Tetragonal Hf5PtZn4 from first principles

The starting structure is a calculated one from the Alexandria database (agm006111788).

The geometry is from r2SCAN (500 eV cutoff) under symmetry constraints. Single-point runs followed with the hybrid HSE06. Values from PBEsol and the machine-learned potential PET-OMat-S follow a separate relaxation.

Computing times, on virtual CPUs of a shared AMD EPYC server
Method | k-points | One run
r2SCAN | 9×9×2 | 67 s on 1 CPU
PBEsol | 9×9×2 | 41 s on 1 CPU
r2SCAN+D3(BJ)-ATM+SOC | 9×9×2 | 64 s on 2 CPUs
HSE06 | 9×9×2 | 70 s on 8 CPUs
PET-OMat-S | n/a | under 1 s on 1 CPU
One run is the wall time to compute the 10-atom cell from scratch, at fixed geometry with those k-points, plus any analysis of its bands, orbitals and charges, which differs between methods.

HSE06 tends to make a metal's bands too wide and its moments too large, so a GGA is often nearer to measurement. The density of states is a broadened average over interpolated bands, and can be 20% or more from the value at the Fermi level itself.

The crystal is tetragonal (P4/mmm). Its primitive cell in POSCAR format:
Hf5PtZn4
1.0
3.3138 0 0
0 3.3138 0
0 0 16.1636
Zn Hf Pt
4 5 1
Direct
0.5 0.5 0.0996
0.5 0.5 0.9004
0.5 0.5 0.2975
0.5 0.5 0.7025
0 0 0
0 0 0.1994
0 0 0.8006
0 0 0.3998
0 0 0.6002
0.5 0.5 0.5

Formation energy (eV/atom): r2SCAN gives −0.382, PBEsol gives −0.361, PET-OMat-S gives −0.356
Volume per atom (Å³): r2SCAN gives 17.75, PBEsol gives 17.39, PET-OMat-S gives 18.08
Bulk modulus (GPa): PBEsol gives 138, PET-OMat-S gives 122
Density of states at E_F (states/eV per atom): r2SCAN gives 0.51, HSE06 gives 0.43, PBEsol gives 0.54
Highest phonon at Γ (cm⁻¹): PBEsol gives 173, PET-OMat-S gives 165

It has no band gap in r2SCAN, and the states at the Fermi level are mainly Hf d. It has none in HSE06 either.

At 0 K, PBEsol finds no imaginary vibration at the zone centre.